Relaxed structures: SnGe3Si2N8

In SnGe3Si2N8, every Sn atom was replaced by Hf or Pb. Each began in the structure of SnGe3Si2N8, and the atoms and the lattice relaxed within its symmetry.

SnGe3Si2N8 (R3m), relaxed in r2SCAN:
{"group": "R3m", "cell": {"a": 5.817, "c": 14.197}, "sites": [["Ge", "9b", 0.1677, 0.3354, 0.708], ["N", "3a", 0, 0, 0.11], ["N", "3a", 0, 0, 0.6295], ["N", "9b", 0.0438, 0.5219, 0.6261], ["N", "9b", 0.1745, 0.3489, 0.4601], ["Si", "3a", 0, 0, 0.5014], ["Si", "3a", 0, 0, 0.8771], ["Sn", "3a", 0, 0, 0.2496]]}

HfGe3Si2N8 (R3m), relaxed in PBEsol:
{"group": "R3m", "cell": {"a": 5.845, "c": 14.204}, "sites": [["Ge", "9b", 0.168, 0.336, 0.7078], ["Hf", "3a", 0, 0, 0.25], ["N", "3a", 0, 0, 0.1112], ["N", "3a", 0, 0, 0.6295], ["N", "9b", 0.0422, 0.5211, 0.6254], ["N", "9b", 0.1745, 0.349, 0.4601], ["Si", "3a", 0, 0, 0.5012], ["Si", "3a", 0, 0, 0.8781]]}

PbGe3Si2N8 (R3m), relaxed in PBEsol:
{"group": "R3m", "cell": {"a": 5.88, "c": 14.331}, "sites": [["Ge", "9b", 0.1675, 0.335, 0.708], ["N", "3a", 0, 0, 0.1071], ["N", "3a", 0, 0, 0.6295], ["N", "9b", 0.0524, 0.5262, 0.6268], ["N", "9b", 0.1746, 0.3492, 0.4602], ["Pb", "3a", 0, 0, 0.2502], ["Si", "3a", 0, 0, 0.5015], ["Si", "3a", 0, 0, 0.8765]]}
